Relaxed structures: K3TeH

One point defect at a time was put into K3TeH: K vacancy; H interstitial. The perfect cell has 40 atoms. Its lattice was held, and the atoms relaxed.

K3TeH (Pm-3m), relaxed in r2SCAN+D3(BJ)-ATM:
{"group": "Pm-3m", "cell": {"a": 5.29}, "sites": [["H", "1b", 0.5, 0.5, 0.5], ["K", "3c", 0, 0.5, 0.5], ["Te", "1a", 0, 0, 0]]}

A neutral K vacancy in K3TeH (Pm-3m), 40-atom cell, spin-polarized, relaxed in r2SCAN:
{"group": "P4/mmm", "cell": {"a": 10.677, "c": 10.677}, "sites": [["H", "2g", 0, 0, 0.2595], ["H", "2h", 0.5, 0.5, 0.2526], ["H", "4i", 0, 0.5, 0.2478], ["K", "1b", 0, 0, 0.5], ["K", "1c", 0.5, 0.5, 0], ["K", "1d", 0.5, 0.5, 0.5], ["K", "2e", 0, 0.5, 0.5], ["K", "2f", 0, 0.5, 0], ["K", "8s", 0, 0.242, 0.2305], ["K", "8t", 0.2498, 0.5, 0.252], ["Te", "4j", 0.2589, 0.2589, 0], ["Te", "4k", 0.2508, 0.2508, 0.5]]}

A neutral K vacancy in K3TeH (Pm-3m), 40-atom cell, spin-polarized, relaxed in PBEsol (doubtful):
{"group": "P4/mmm", "cell": {"a": 10.571, "c": 10.571}, "sites": [["H", "2g", 0, 0, 0.2599], ["H", "2h", 0.5, 0.5, 0.2526], ["H", "4i", 0, 0.5, 0.2477], ["K", "1b", 0, 0, 0.5], ["K", "1c", 0.5, 0.5, 0], ["K", "1d", 0.5, 0.5, 0.5], ["K", "2e", 0, 0.5, 0.5], ["K", "2f", 0, 0.5, 0], ["K", "8s", 0, 0.242, 0.2301], ["K", "8t", 0.25, 0.5, 0.2521], ["Te", "4j", 0.2593, 0.2593, 0], ["Te", "4k", 0.2509, 0.2509, 0.5]]}

A neutral K vacancy in K3TeH (Pm-3m), 40-atom cell, spin-polarized, relaxed in r2SCAN+D3(BJ)-ATM:
{"group": "P4/mmm", "cell": {"a": 10.58, "c": 10.58}, "sites": [["H", "2g", 0, 0, 0.2587], ["H", "2h", 0.5, 0.5, 0.2525], ["H", "4i", 0, 0.5, 0.2481], ["K", "1b", 0, 0, 0.5], ["K", "1c", 0.5, 0.5, 0], ["K", "1d", 0.5, 0.5, 0.5], ["K", "2e", 0, 0.5, 0.5], ["K", "2f", 0, 0.5, 0], ["K", "8s", 0, 0.2421, 0.231], ["K", "8t", 0.2498, 0.5, 0.2523], ["Te", "4j", 0.2587, 0.2587, 0], ["Te", "4k", 0.2504, 0.2504, 0.5]]}

A neutral H interstitial in K3TeH (Pm-3m), 40-atom cell, relaxed in r2SCAN:
{"group": "P4/mmm", "cell": {"a": 10.677, "c": 10.677}, "sites": [["H", "1a", 0, 0, 0], ["H", "4j", 0.2502, 0.2502, 0], ["H", "4k", 0.2512, 0.2512, 0.5], ["K", "4l", 0, 0.2476, 0], ["K", "4m", 0, 0.2551, 0.5], ["K", "4n", 0.2488, 0.5, 0], ["K", "4o", 0.2512, 0.5, 0.5], ["K", "8r", 0.2508, 0.2508, 0.2503], ["Te", "2g", 0, 0, 0.2635], ["Te", "2h", 0.5, 0.5, 0.2499], ["Te", "4i", 0, 0.5, 0.2499]]}

A neutral H interstitial in K3TeH (Pm-3m), 40-atom cell, relaxed in PBEsol:
{"group": "P4/mmm", "cell": {"a": 10.571, "c": 10.571}, "sites": [["H", "1a", 0, 0, 0], ["H", "4j", 0.2504, 0.2504, 0], ["H", "4k", 0.251, 0.251, 0.5], ["K", "4l", 0, 0.2483, 0], ["K", "4m", 0, 0.2543, 0.5], ["K", "4n", 0.249, 0.5, 0], ["K", "4o", 0.251, 0.5, 0.5], ["K", "8r", 0.2509, 0.2509, 0.2502], ["Te", "2g", 0, 0, 0.2595], ["Te", "2h", 0.5, 0.5, 0.2499], ["Te", "4i", 0, 0.5, 0.25]]}

A neutral H interstitial in K3TeH (Pm-3m), 40-atom cell, relaxed in r2SCAN+D3(BJ)-ATM:
{"group": "P4/mmm", "cell": {"a": 10.58, "c": 10.58}, "sites": [["H", "1a", 0, 0, 0], ["H", "4j", 0.2503, 0.2503, 0], ["H", "4k", 0.2511, 0.2511, 0.5], ["K", "4l", 0, 0.2481, 0], ["K", "4m", 0, 0.2552, 0.5], ["K", "4n", 0.2491, 0.5, 0], ["K", "4o", 0.2512, 0.5, 0.5], ["K", "8r", 0.2506, 0.2506, 0.2502], ["Te", "2g", 0, 0, 0.2629], ["Te", "2h", 0.5, 0.5, 0.2499], ["Te", "4i", 0, 0.5, 0.2498]]}
